Computed properties of Nb3TiC3Si (P3m1)

Nb3TiC3Si was modelled from Nb3VC3Si (P3m1; itself made from Nb4C3Si by substitution) by replacing V by Ti.

We optimised the atoms and lattice with plane-wave PBE in GPAW, keeping the symmetry. For comparison we relaxed it with the machine-learned potential MACE-MPA-0.

Computing times, on virtual CPUs of a shared server
Method | k-points | One run
PBE (GPAW) | 12×12×2 | 2.6 min on 8 CPUs
MACE-MPA-0 | n/a | under 1 s on 1 CPU
One run is the wall time to compute the 16-atom cell from scratch, at fixed geometry with those k-points, plus any analysis of its bands, orbitals and charges, which differs between methods.

The density of states is a broadened average over interpolated bands, and can be 20% or more from the value at the Fermi level itself. The formation energy's elemental references include diamond-cubic C.

Trigonal, P3m1 (No. 156), with a = 3.145 Å, c = 23.098 Å
C 1b (1/3, 2/3, 0.9970), 1b (1/3, 2/3, 0.5010), 1c (2/3, 1/3, 0.8879), 1a (0, 0, 0.1093), 1a (0, 0, 0.3876), 1c (2/3, 1/3, 0.6142)
Si 1a (0, 0, 0.7543), 1c (2/3, 1/3, 0.2486)
Ti 1a (0, 0, 0.9429), 1b (1/3, 2/3, 0.8398)
Nb 1c (2/3, 1/3, 0.0521), 1c (2/3, 1/3, 0.4432), 1a (0, 0, 0.5585), 1b (1/3, 2/3, 0.1618), 1b (1/3, 2/3, 0.3365), 1b (1/3, 2/3, 0.6654)

Property | Method and value
Formation energy (eV/atom) | PBE gives −0.692, MACE-MPA-0 gives −0.653
Volume per atom (Å³) | PBE gives 12.36, MACE-MPA-0 gives 12.40
Bulk modulus (GPa) | MACE-MPA-0 gives 224
Density of states within 0.4 eV of E_F (states/eV per atom) | PBE gives 0.40

It has no band gap in PBE, and the states at the Fermi level are mainly Nb d.

At 0 K, MACE-MPA-0 finds no imaginary vibration in a supercell of 64 atoms.